Tetragonal Mn2Fe3CoNi4 from first principles

Mn2Fe3CoNi4 was built from Mn2Fe3PdNi4 (Cmm2; itself made from NiFe by substitution) by replacing Pd by Co.

PBE: plane-wave DFT (VASP), gave the structure
MACE-MPA-0: machine-learned potential, relaxed for itself
r2SCAN: meta-GGA DFT (VASP), at the PBE geometry

Computing times, on virtual CPUs of a shared server
Method | k-points | One run
PBE (VASP) | 12×12×2 | 6.3 min on 16 CPUs
r2SCAN (VASP) | 12×12×2 | 15 min on 16 CPUs
MACE-MPA-0 | n/a | under 1 s on 1 CPU
One run is the wall time to compute the 10-atom cell from scratch, at fixed geometry with those k-points, plus any analysis of its bands, orbitals and charges, which differs between methods.

The density of states is a broadened average over interpolated bands, and can be 20% or more from the value at the Fermi level itself. The formation energy's elemental references include antiferromagnetic fcc Mn. The spins were started parallel, and another order may lie lower.

data_Mn2Fe3CoNi4
_symmetry_space_group_name_H-M 'P4mm'
_symmetry_Int_Tables_number 99
_cell_length_a 2.494
_cell_length_b 2.494
_cell_length_c 17.853
_cell_angle_alpha 90
_cell_angle_beta 90
_cell_angle_gamma 90
loop_
_atom_site_label
_atom_site_fract_x
_atom_site_fract_y
_atom_site_fract_z
Mn1 0 0 0.5983
Mn2 0 0 0.2042
Fe1 0 0 0.0022
Fe2 0 0 0.8006
Fe3 0 0 0.3963
Ni1 0.5 0.5 0.9017
Ni2 0.5 0.5 0.6988
Ni3 0.5 0.5 0.4977
Ni4 0.5 0.5 0.1043
Co1 0.5 0.5 0.2959

Property | Method and value
Formation energy (eV/atom) | PBE gives 0.000, MACE-MPA-0 gives −0.017
Spin moment per atom (μB) | PBE gives 1.28, r2SCAN gives 1.96
Volume per atom (Å³) | PBE gives 11.11, MACE-MPA-0 gives 11.47
Bulk modulus (GPa) | MACE-MPA-0 gives 131
Density of states at E_F (states/eV per atom) | PBE gives 1.13, r2SCAN gives 0.61

It has no band gap in PBE, and the states at the Fermi level are mainly Mn d, Ni d and Fe d. PBE in the program Quantum ESPRESSO has no result, as it failed a test of convergence.

At 0 K, MACE-MPA-0 finds no imaginary vibration at the zone centre.